Relaxed structures: Ga2SiO5

Hydrostatic pressure was applied to Ga2SiO5. The atoms and the lattice relaxed at each pressure.

Ga2SiO5 (Pnma), relaxed in r2SCAN (VASP):
{"group": "Pnma", "cell": {"a": 7.885, "b": 5.943, "c": 7.717}, "sites": [["Ga", "4a", 0, 0, 0], ["Ga", "4c", 0.1521, 0.25, 0.365], ["O", "4c", 0.0069, 0.25, 0.5434], ["O", "4c", 0.06, 0.25, 0.1469], ["O", "4c", 0.0998, 0.75, 0.1365], ["O", "8d", 0.2265, 0.0225, 0.8737], ["Si", "4c", 0.1587, 0.75, 0.3405]]}

Ga2SiO5 (Pnma), relaxed in PBEsol (VASP):
{"group": "Pnma", "cell": {"a": 7.908, "b": 5.944, "c": 7.723}, "sites": [["Ga", "4a", 0, 0, 0], ["Ga", "4c", 0.1516, 0.25, 0.3644], ["O", "4c", 0.0082, 0.25, 0.5433], ["O", "4c", 0.0602, 0.25, 0.1463], ["O", "4c", 0.0994, 0.75, 0.1359], ["O", "8d", 0.2265, 0.0213, 0.8732], ["Si", "4c", 0.1582, 0.75, 0.341]]}

Ga2SiO5 (Pnma), at 3 GPa, relaxed in r2SCAN (VASP):
{"group": "Pnma", "cell": {"a": 7.812, "b": 5.926, "c": 7.665}, "sites": [["Ga", "4a", 0, 0, 0], ["Ga", "4c", 0.1536, 0.25, 0.3662], ["O", "4c", 0.0084, 0.25, 0.5462], ["O", "4c", 0.0612, 0.25, 0.1477], ["O", "4c", 0.1026, 0.75, 0.1341], ["O", "8d", 0.2248, 0.0227, 0.8726], ["Si", "4c", 0.1598, 0.75, 0.3392]]}

Ga2SiO5 (Pnma), at 3 GPa, relaxed in PBEsol (VASP):
{"group": "Pnma", "cell": {"a": 7.829, "b": 5.926, "c": 7.669}, "sites": [["Ga", "4a", 0, 0, 0], ["Ga", "4c", 0.1531, 0.25, 0.3658], ["O", "4c", 0.0099, 0.25, 0.5466], ["O", "4c", 0.0616, 0.25, 0.1471], ["O", "4c", 0.1025, 0.75, 0.1332], ["O", "8d", 0.2246, 0.0216, 0.872], ["Si", "4c", 0.1594, 0.75, 0.3396]]}

Ga2SiO5 (Pnma), at 6 GPa, relaxed in r2SCAN (VASP):
{"group": "Pnma", "cell": {"a": 7.746, "b": 5.908, "c": 7.62}, "sites": [["Ga", "4a", 0, 0, 0], ["Ga", "4c", 0.1546, 0.25, 0.3673], ["O", "4c", 0.0095, 0.25, 0.5488], ["O", "4c", 0.0625, 0.25, 0.1482], ["O", "4c", 0.1052, 0.75, 0.1318], ["O", "8d", 0.2232, 0.0228, 0.8713], ["Si", "4c", 0.1609, 0.75, 0.3379]]}

Ga2SiO5 (Pnma), at 6 GPa, relaxed in PBEsol (VASP):
{"group": "Pnma", "cell": {"a": 7.758, "b": 5.909, "c": 7.616}, "sites": [["Ga", "4a", 0, 0, 0], ["Ga", "4c", 0.1545, 0.25, 0.3672], ["O", "4c", 0.0112, 0.25, 0.5495], ["O", "4c", 0.0631, 0.25, 0.1478], ["O", "4c", 0.1056, 0.75, 0.1305], ["O", "8d", 0.2228, 0.0217, 0.8705], ["Si", "4c", 0.1607, 0.75, 0.3381]]}

Ga2SiO5 (Pnma), at 9 GPa, relaxed in r2SCAN (VASP):
{"group": "Pnma", "cell": {"a": 7.697, "b": 5.892, "c": 7.562}, "sites": [["Ga", "4a", 0, 0, 0], ["Ga", "4c", 0.1562, 0.25, 0.3692], ["O", "4c", 0.0101, 0.25, 0.5513], ["O", "4c", 0.0639, 0.25, 0.1491], ["O", "4c", 0.1082, 0.75, 0.1291], ["O", "8d", 0.2216, 0.023, 0.8698], ["Si", "4c", 0.1623, 0.75, 0.3366]]}

Ga2SiO5 (Pnma), at 9 GPa, relaxed in PBEsol (VASP):
{"group": "Pnma", "cell": {"a": 7.698, "b": 5.894, "c": 7.562}, "sites": [["Ga", "4a", 0, 0, 0], ["Ga", "4c", 0.1561, 0.25, 0.3686], ["O", "4c", 0.0119, 0.25, 0.5517], ["O", "4c", 0.0648, 0.25, 0.1483], ["O", "4c", 0.1086, 0.75, 0.1279], ["O", "8d", 0.221, 0.0218, 0.8687], ["Si", "4c", 0.162, 0.75, 0.3368]]}
